Crystal record: MgBi2F8 (C2/m)

This crystal was modelled from MgSb2F8 (C2/m) by replacing Sb by Bi.

We optimised the atoms and lattice with plane-wave r2SCAN+D3(BJ) in our DFT code, keeping the symmetry. For comparison we relaxed it with the hybrid HSE06+D3(BJ) (our DFT code) and rVV10 (our DFT code).

Computing times, on virtual CPUs of a shared AMD EPYC server
Method | k-points | One run
r2SCAN+D3(BJ) (our DFT code) | 5×5×5 | 48 s on 1 CPU
r2SCAN+D3(BJ) (VASP) | 5×5×5 | not given
rVV10 (our DFT code) | 5×5×5 | 28 s on 1 CPU
HSE06+D3(BJ) (our DFT code) | 3×3×3 | 46 s on 1 CPU
RS-DDH+SOC (our DFT code) | 3×3×3 | 4 min on 2 CPUs
One run is the wall time to compute the 11-atom cell from scratch, at fixed geometry with those k-points, plus any analysis of its bands, orbitals and charges, which differs between methods. One run of RS-DDH+SOC (our DFT code) leaves out the run for its permittivity. Semilocal runs correct the energies, forces and stresses of HSE06+D3(BJ) (our DFT code) for a coarse k-mesh, and a single run's time leaves them out.

A machine-learned potential finds that this structure, once disturbed, distorts and gains at least 5 meV per atom. Spin-orbit coupling is left out of the properties listed below, though the crystal holds Bi. HSE06+D3(BJ) (our DFT code): In tests on layered crystals, this functional made a layer's own lattice about 1% too small, and put the layers about 3% too close. The HSE06+D3(BJ) k-mesh is coarse, which can put its gap about 0.05 eV off.

Property | Method and value
Band gap (eV) | r2SCAN+D3(BJ) gives 5.38, HSE06+D3(BJ) gives 6.25, rVV10 gives 4.54
Formation energy (eV/atom) | r2SCAN+D3(BJ) gives −2.939, HSE06+D3(BJ) gives −2.791, rVV10 gives −2.863
Volume per atom (Å³) | r2SCAN+D3(BJ) gives 14.09, HSE06+D3(BJ) gives 14.08, rVV10 gives 14.56
Bulk modulus (GPa) | HSE06+D3(BJ) gives 71, rVV10 gives 76

In r2SCAN+D3(BJ) the gap is indirect; the valence edge is mainly F p and Bi s; the conduction edge is mainly Bi p.

At 0 K, r2SCAN+D3(BJ) finds no imaginary vibration at the zone centre, though the machine-learned potential PET-MAD-S 1.6+D3(BJ) finds it unstable, with imaginary vibration in a supercell of 22 atoms (down to 60i cm⁻¹).

The crystal is monoclinic (C2/m). Its primitive cell in extended XYZ format, in Å:
11
Lattice="4.8575 -3.6145 -0.0704 4.8575 3.6145 -0.0704 -1.5314 0 4.4375" pbc="T T T"
F 0.076 0 3.355
F 8.108 0 0.942
F 3.73 0 0.661
F 4.453 0 3.636
F 5.807 -2.263 1.064
F 2.377 2.263 3.233
F 2.377 -2.263 3.233
F 5.807 2.263 1.064
Mg 0 0 0
Bi 2.135 0 2.827
Bi 6.048 0 1.47